Relaxed structures: La8Sb5Te

In La8Sb5Te, one Sb atom in 10 (site 2 of 2) was replaced by Mo or Pb. All runs used one cell of 28 atoms, in which the atoms and the lattice relaxed.

La8Sb5Te (I-4), relaxed in r2SCAN:
{"group": "I-4", "cell": {"a": 9.703, "c": 9.732}, "sites": [["La", "8g", 0.0716, 0.6818, 0.0566], ["La", "8g", 0.0717, 0.8219, 0.6954], ["Sb", "2a", 0, 0, 0], ["Sb", "8g", 0.1246, 0.7501, 0.3758], ["Te", "2d", 0, 0.5, 0.75]]}

La8Sb5Te (I-4), relaxed in PBEsol:
{"group": "I-4", "cell": {"a": 9.548, "c": 9.564}, "sites": [["La", "8g", 0.072, 0.6797, 0.0552], ["La", "8g", 0.0728, 0.8221, 0.6968], ["Sb", "2a", 0, 0, 0], ["Sb", "8g", 0.1247, 0.7506, 0.3756], ["Te", "2d", 0, 0.5, 0.75]]}

La8Sb5Te (I-4), relaxed in HSE06:
{"group": "I-4", "cell": {"a": 9.662, "c": 9.694}, "sites": [["La", "8g", 0.0711, 0.8208, 0.6951], ["La", "8g", 0.0711, 0.6825, 0.0571], ["Sb", "2a", 0, 0, 0], ["Sb", "8g", 0.1241, 0.7502, 0.3759], ["Te", "2d", 0, 0.5, 0.75]]}

Mo substituting for Sb (site 2 of 2) in La8Sb5Te (I-4), 1 in 10, relaxed in r2SCAN:
28
Lattice="-9.823 -0.0079 -0.008 -0.0079 -9.6256 0.0243 0.0081 -0.0243 9.6707" pbc="T T T"
La -9.169 -3.119 0.539
La -0.757 -6.639 1.123
Sb -7.34 -6.056 1.153
Sb -2.487 -3.55 1.222
La -4.198 -6.535 1.898
La -5.632 -3.161 1.854
Te -4.943 -0.04 2.445
La -8.158 -8.914 2.973
La -1.715 -0.404 3.006
Mo -1.147 -7.261 3.505
Sb -8.571 -2.42 3.61
La -8.122 -5.553 4.243
La -1.754 -4.441 4.259
Sb -4.96 -4.797 4.794
La -4.11 -7.865 5.359
La -5.603 -1.703 5.405
Sb -7.324 -8.403 6.077
Sb -2.475 -1.274 6.054
La -0.727 -7.867 6.616
La -9.144 -1.684 6.68
Te -9.772 -4.798 7.244
La -6.624 -5.502 7.729
La -3.121 -4.186 7.778
Sb -3.723 -7.257 8.474
Sb -6.139 -2.431 8.461
La -6.711 -8.991 9.165
La -3.103 -0.703 9.157
Sb -9.805 -0.05 9.597

Mo substituting for Sb (site 2 of 2) in La8Sb5Te (I-4), 1 in 10, relaxed in PBEsol (doubtful: this method may have relaxed the cell to another structure than the given one):
28
Lattice="-9.577 -0.0078 -0.0058 -0.0077 -9.492 0.0001 0.0058 -0.0001 9.5033" pbc="T T T"
La -8.906 -3.073 0.537
La -0.717 -6.491 0.778
Sb -7.125 -5.975 1.146
Sb -2.422 -3.509 1.179
La -5.493 -3.12 1.847
La -3.984 -6.466 1.915
Te -4.847 -0.033 2.399
La -8.02 -8.749 2.923
La -1.69 -0.482 2.914
Mo -1.188 -7.115 3.572
Sb -8.372 -2.372 3.563
La -7.974 -5.485 4.177
La -1.703 -4.295 4.198
Sb -4.851 -4.717 4.72
La -3.977 -7.743 5.216
La -5.477 -1.657 5.287
Sb -2.406 -1.242 5.938
Sb -7.122 -8.283 5.957
La -0.708 -7.771 6.391
La -8.893 -1.667 6.596
Te -9.554 -4.743 7.165
La -6.479 -5.429 7.581
La -3.072 -4.078 7.62
Sb -3.596 -7.116 8.316
Sb -5.984 -2.387 8.315
La -6.51 -8.833 9.023
La -3.048 -0.665 8.992
Sb -9.552 -0.018 9.447

Mo substituting for Sb (site 2 of 2) in La8Sb5Te (I-4), 1 in 10, relaxed in HSE06 (doubtful: this method may have relaxed the cell to another structure than the given one):
28
Lattice="-9.8116 0.0048 -0.0033 0.0045 -9.585 0.0267 0.0035 -0.0267 9.6301" pbc="T T T"
La -9.174 -3.083 0.563
La -0.748 -6.615 1.153
Sb -7.344 -6.033 1.159
Sb -2.488 -3.534 1.206
La -5.631 -3.136 1.839
La -4.228 -6.504 1.878
Te -4.922 -0.039 2.426
La -8.052 -8.916 2.942
La -1.706 -0.229 3.033
Mo -1.209 -7.394 3.48
Sb -8.545 -2.411 3.611
La -8.086 -5.514 4.25
La -1.763 -4.267 4.22
Sb -4.939 -4.782 4.768
La -4.146 -7.847 5.33
La -5.578 -1.718 5.402
Sb -7.317 -8.363 6.043
Sb -2.449 -1.301 6.043
La -0.709 -7.835 6.589
La -9.105 -1.692 6.668
Te -9.775 -4.773 7.219
La -6.623 -5.448 7.699
La -3.117 -4.182 7.761
Sb -3.711 -7.233 8.43
Sb -6.117 -2.407 8.431
La -6.697 -8.949 9.117
La -3.09 -0.692 9.126
Sb -9.795 -0.024 9.546

Pb substituting for Sb (site 2 of 2) in La8Sb5Te (I-4), 1 in 10, relaxed in r2SCAN:
28
Lattice="-9.716 0.0023 0.0005 0.0023 -9.7239 0.0007 -0.0005 -0.0007 9.75" pbc="T T T"
Sb -0.002 -0.016 0.016
La -0.685 -6.648 0.519
La -9.014 -3.092 0.552
Sb -7.289 -6.067 1.214
Sb -2.43 -3.657 1.192
La -4.176 -6.582 1.9
La -5.548 -3.118 1.906
Te -4.844 -9.716 2.432
La -7.966 -9.035 2.963
La -1.733 -0.735 2.996
Pb -1.214 -7.294 3.667
Sb -8.496 -2.429 3.666
La -7.937 -5.552 4.326
La -1.771 -4.129 4.296
Sb -4.851 -4.867 4.88
La -4.179 -7.963 5.434
La -5.544 -1.774 5.427
Sb -7.293 -8.519 6.083
Sb -2.426 -1.203 6.105
La -0.686 -7.974 6.82
La -9.013 -1.732 6.785
Te -0.003 -4.847 7.299
La -6.596 -5.559 7.849
La -3.137 -4.162 7.847
Sb -3.65 -7.292 8.54
Sb -6.07 -2.431 8.539
La -6.63 -9.025 9.195
La -3.099 -0.699 9.196

Pb substituting for Sb (site 2 of 2) in La8Sb5Te (I-4), 1 in 10, relaxed in PBEsol:
28
Lattice="-9.5678 0.0025 0.0011 0.0025 -9.5634 0.0009 -0.0011 -0.0009 9.579" pbc="T T T"
Sb -0.002 -0.02 0.016
La -0.685 -6.52 0.487
La -8.871 -3.067 0.529
Sb -7.177 -5.972 1.194
Sb -2.397 -3.599 1.172
La -4.106 -6.473 1.878
La -5.473 -3.072 1.884
Te -4.767 -9.559 2.396
La -7.841 -8.878 2.898
La -1.701 -0.739 2.926
Pb -1.194 -7.176 3.601
Sb -8.359 -2.385 3.599
La -1.722 -4.047 4.239
La -7.828 -5.463 4.267
Sb -4.774 -4.783 4.791
La -4.115 -7.852 5.329
La -5.463 -1.721 5.32
Sb -7.19 -8.372 5.981
Sb -2.385 -1.18 6.002
La -0.692 -7.846 6.72
La -8.865 -1.694 6.676
Te -0.002 -4.764 7.169
La -6.496 -5.477 7.698
La -3.09 -4.085 7.69
Sb -3.602 -7.166 8.389
Sb -5.978 -2.396 8.388
La -6.512 -8.874 9.049
La -3.072 -0.689 9.056

Pb substituting for Sb (site 2 of 2) in La8Sb5Te (I-4), 1 in 10, relaxed in HSE06:
28
Lattice="-9.6747 0.0024 0.0012 0.0024 -9.6852 0.0007 -0.0012 -0.0007 9.7145" pbc="T T T"
Sb -0.003 -0.01 0.018
La -0.677 -6.623 0.518
La -8.98 -3.066 0.552
Sb -7.257 -6.034 1.21
Sb -2.421 -3.644 1.193
La -4.168 -6.561 1.891
La -5.521 -3.094 1.895
Te -4.822 -9.675 2.42
La -7.92 -9.005 2.952
La -1.735 -0.729 2.986
Pb -1.205 -7.265 3.654
Sb -8.466 -2.419 3.654
La -7.894 -5.526 4.31
La -1.77 -4.115 4.278
Sb -4.829 -4.849 4.865
La -4.168 -7.93 5.418
La -5.52 -1.774 5.415
Sb -7.263 -8.495 6.06
Sb -2.417 -1.194 6.077
La -0.676 -7.938 6.796
La -8.981 -1.744 6.761
Te -0.004 -4.834 7.271
La -6.578 -5.53 7.822
La -3.114 -4.147 7.83
Sb -3.635 -7.262 8.51
Sb -6.041 -2.421 8.509
La -6.608 -8.993 9.158
La -3.081 -0.696 9.15
